Relaxed structures: YCo2Zn

One point defect at a time was put into YCo2Zn: Zn-on-Co antisite (site 1 of 2); Zn vacancy; Zn interstitial. The perfect cell has 32 atoms. Its lattice was held, and the atoms relaxed.

YCo2Zn (R3m), spin-polarized, relaxed in r2SCAN:
{"group": "R3m", "cell": {"a": 4.029, "c": 14.645}, "sites": [["Co", "3a", 0, 0, 0.4727], ["Co", "3a", 0, 0, 0.7982], ["Y", "3a", 0, 0, 0.9981], ["Zn", "3a", 0, 0, 0.197]]}

A neutral Zn-on-Co antisite (site 1 of 2) in YCo2Zn (R3m), 32-atom cell, spin-polarized, relaxed in r2SCAN:
{"group": "R3m", "cell": {"a": 8.058, "c": 29.29}, "sites": [["Co", "3a", 0, 0, 0.2367], ["Co", "3a", 0, 0, 0.3998], ["Co", "3a", 0, 0, 0.7359], ["Co", "9b", 0.0001, 0.5001, 0.3993], ["Co", "9b", 0.0017, 0.5008, 0.8999], ["Co", "9b", 0.011, 0.5055, 0.2347], ["Co", "9b", 0.1668, 0.3336, 0.0703], ["Y", "3a", 0, 0, 0.5003], ["Y", "3a", 0, 0, 0.9998], ["Y", "9b", 0.0018, 0.5009, 0.9994], ["Y", "9b", 0.1716, 0.3432, 0.8319], ["Zn", "3a", 0, 0, 0.098], ["Zn", "3a", 0, 0, 0.6001], ["Zn", "3a", 0, 0, 0.8936], ["Zn", "9b", 0.0038, 0.5019, 0.5985], ["Zn", "9b", 0.1672, 0.3344, 0.4326]]}

A neutral Zn-on-Co antisite (site 1 of 2) in YCo2Zn (R3m), 32-atom cell, spin-polarized, relaxed in PBEsol:
{"group": "R3m", "cell": {"a": 7.96, "c": 28.581}, "sites": [["Co", "3a", 0, 0, 0.2373], ["Co", "3a", 0, 0, 0.3998], ["Co", "3a", 0, 0, 0.7344], ["Co", "9b", 0.0003, 0.5001, 0.3989], ["Co", "9b", 0.0027, 0.5013, 0.899], ["Co", "9b", 0.0107, 0.5054, 0.2341], ["Co", "9b", 0.167, 0.3341, 0.0689], ["Y", "3a", 0, 0, 0.0007], ["Y", "3a", 0, 0, 0.5002], ["Y", "9b", 0.0018, 0.5009, 0.0002], ["Y", "9b", 0.1733, 0.3466, 0.8323], ["Zn", "3a", 0, 0, 0.0986], ["Zn", "3a", 0, 0, 0.601], ["Zn", "3a", 0, 0, 0.8927], ["Zn", "9b", 0.0038, 0.5019, 0.5995], ["Zn", "9b", 0.1678, 0.3355, 0.4336]]}

A neutral Zn vacancy in YCo2Zn (R3m), 32-atom cell, spin-polarized, relaxed in r2SCAN:
{"group": "R3m", "cell": {"a": 8.058, "c": 29.29}, "sites": [["Co", "3a", 0, 0, 0.2354], ["Co", "3a", 0, 0, 0.3996], ["Co", "3a", 0, 0, 0.7365], ["Co", "3a", 0, 0, 0.8987], ["Co", "9b", 0.0005, 0.5003, 0.2353], ["Co", "9b", 0.0007, 0.5004, 0.8985], ["Co", "9b", 0.0058, 0.5029, 0.7378], ["Co", "9b", 0.167, 0.3341, 0.7325], ["Y", "3a", 0, 0, 0.003], ["Y", "3a", 0, 0, 0.499], ["Y", "9b", 0.0008, 0.5004, 0.9995], ["Y", "9b", 0.1694, 0.3389, 0.831], ["Zn", "3a", 0, 0, 0.5985], ["Zn", "9b", 0.0004, 0.5002, 0.0987], ["Zn", "9b", 0.0016, 0.5008, 0.5981]]}

A neutral Zn vacancy in YCo2Zn (R3m), 32-atom cell, spin-polarized, relaxed in PBEsol:
{"group": "R3m", "cell": {"a": 7.96, "c": 28.581}, "sites": [["Co", "3a", 0, 0, 0.2375], ["Co", "3a", 0, 0, 0.3996], ["Co", "3a", 0, 0, 0.7328], ["Co", "3a", 0, 0, 0.8973], ["Co", "9b", 0.0005, 0.5002, 0.2325], ["Co", "9b", 0.0016, 0.5008, 0.8985], ["Co", "9b", 0.0066, 0.5033, 0.7375], ["Co", "9b", 0.168, 0.3359, 0.7326], ["Y", "3a", 0, 0, 0.0046], ["Y", "3a", 0, 0, 0.4993], ["Y", "9b", 0.003, 0.5015, 0.0001], ["Y", "9b", 0.172, 0.344, 0.8315], ["Zn", "3a", 0, 0, 0.5992], ["Zn", "9b", 0.0055, 0.5028, 0.599], ["Zn", "9b", 0.1677, 0.3353, 0.433]]}

A neutral Zn interstitial in YCo2Zn (R3m), 32-atom cell, spin-polarized, relaxed in r2SCAN:
{"group": "R3m", "cell": {"a": 8.058, "c": 29.29}, "sites": [["Co", "3a", 0, 0, 0.2453], ["Co", "3a", 0, 0, 0.4053], ["Co", "3a", 0, 0, 0.7266], ["Co", "3a", 0, 0, 0.805], ["Co", "9b", 0.0004, 0.5002, 0.4018], ["Co", "9b", 0.0018, 0.5009, 0.9054], ["Co", "9b", 0.0118, 0.5059, 0.235], ["Co", "9b", 0.1672, 0.3343, 0.0736], ["Y", "3a", 0, 0, 0.0007], ["Y", "3a", 0, 0, 0.5047], ["Y", "9b", 0.0106, 0.5053, 0.0031], ["Y", "9b", 0.184, 0.368, 0.8361], ["Zn", "3a", 0, 0, 0.0982], ["Zn", "3a", 0, 0, 0.6054], ["Zn", "3a", 0, 0, 0.891], ["Zn", "9b", 0.0093, 0.5046, 0.6012], ["Zn", "9b", 0.1695, 0.3389, 0.4373]]}

A neutral Zn interstitial in YCo2Zn (R3m), 32-atom cell, spin-polarized, relaxed in PBEsol:
{"group": "R3m", "cell": {"a": 7.96, "c": 28.581}, "sites": [["Co", "3a", 0, 0, 0.2449], ["Co", "3a", 0, 0, 0.4052], ["Co", "3a", 0, 0, 0.718], ["Co", "3a", 0, 0, 0.7971], ["Co", "9b", 0.0004, 0.5002, 0.4015], ["Co", "9b", 0.002, 0.501, 0.9036], ["Co", "9b", 0.0131, 0.5065, 0.2415], ["Co", "9b", 0.1675, 0.335, 0.0729], ["Y", "3a", 0, 0, 0.0019], ["Y", "3a", 0, 0, 0.5068], ["Y", "9b", 0.0156, 0.5078, 0.0021], ["Y", "9b", 0.1782, 0.3563, 0.8359], ["Zn", "3a", 0, 0, 0.0997], ["Zn", "3a", 0, 0, 0.6112], ["Zn", "3a", 0, 0, 0.889], ["Zn", "9b", 0.0091, 0.5046, 0.6021], ["Zn", "9b", 0.1691, 0.3382, 0.4367]]}
